Orthorhombic AlGaB4 from first principles

AlGaB4 was modelled from AlB2 (P6/mmm) by replacing 50% of the Al by Ga in an ordered pattern.

The geometry is from r2SCAN (VASP, 520 eV cutoff) under symmetry constraints. Single-point runs followed with RPA@r2SCAN (VASP). Values from PBEsol (GPAW) and the machine-learned potential MACE-MPA-0 follow a separate relaxation.

Computing times, on virtual CPUs of a shared Intel Xeon server
Method | k-points | One run
r2SCAN (VASP) | 15×15×15 | not given
PBEsol (GPAW) | 15×15×15 | 3.1 min on 2 CPUs
MS2 (GPAW) | 15×15×15 | 4.5 min on 4 CPUs
v2-sregTM (VASP) | 15×15×15 | not given
HSE06 (VASP) | 12×12×12 | not given
RPA@r2SCAN (VASP) | n/a | not given
MACE-MPA-0 | n/a | under 1 s on 1 CPU
One run is the wall time to compute the 6-atom cell from scratch, at fixed geometry with those k-points, plus any analysis of its bands, orbitals and charges, which differs between methods. HSE06 (VASP) takes its exact exchange from every second k-point along each axis. The RPA's time for a cell covers about twenty starts of its program, on the primitive cell and several k-meshes, which count as one run.

The RPA's numerical error is about 5 meV per atom in a crystal with a clear gap and 15 in one without, or at times three times that, so it doesn't resolve smaller differences. Optical values are for the mean permittivity over polarisations, from direct transitions, broadened by 0.1 eV or more, and lack excitons, local fields and phonons. They have a k-mesh of their own (24×24×24), which can leave them a few per cent off. Free electrons have Gaussian fillings of 0.2 eV here, and an assumed damping of 0.1 eV. In tests on known metals, the reflectance of orange or red light was typically 5 points off, but up to 30 in coloured ones such as copper and gold. In tests on known crystals, the index and extinction at 193 nm were typically 0.1 off, and at times 0.6.

The crystal is orthorhombic (Immm). Its primitive cell in extended XYZ format, in Å:
6
Lattice="-3.0263 0.0001 3.3746 3.0263 -0.0001 3.3746 -1.5132 2.6208 -3.3746" pbc="T T T"
B -0.001 1.748 1.714
B -3.027 1.748 1.661
B 1.514 0.873 1.714
B -1.512 0.873 1.661
Ga 0 0 0
Al 0 0 3.375

At 0 K, MACE-MPA-0 finds a vibration that is very soft or unstable. In r2SCAN it is unstable against its elements.

Property | r2SCAN | PBEsol | RPA@r2SCAN | MACE-MPA-0
Formation energy (eV/atom) | 0.195 | 0.141 | 0.169 | 0.209
Volume per atom (Å³) | 8.92 | 8.95 | n/a | 9.04
Reflectance at 589 nm (%) | 76.1 | 80.0 | n/a | n/a
Refractive index at 589 nm | 1.66 | 1.32 | n/a | n/a
Extinction coefficient at 193 nm | 2.44 | 3.02 | n/a | n/a
Bulk modulus (GPa) | n/a | n/a | n/a | 242

It has no band gap in r2SCAN, and the states at the Fermi level are mainly B p and Ga s. It has none in HSE06 either.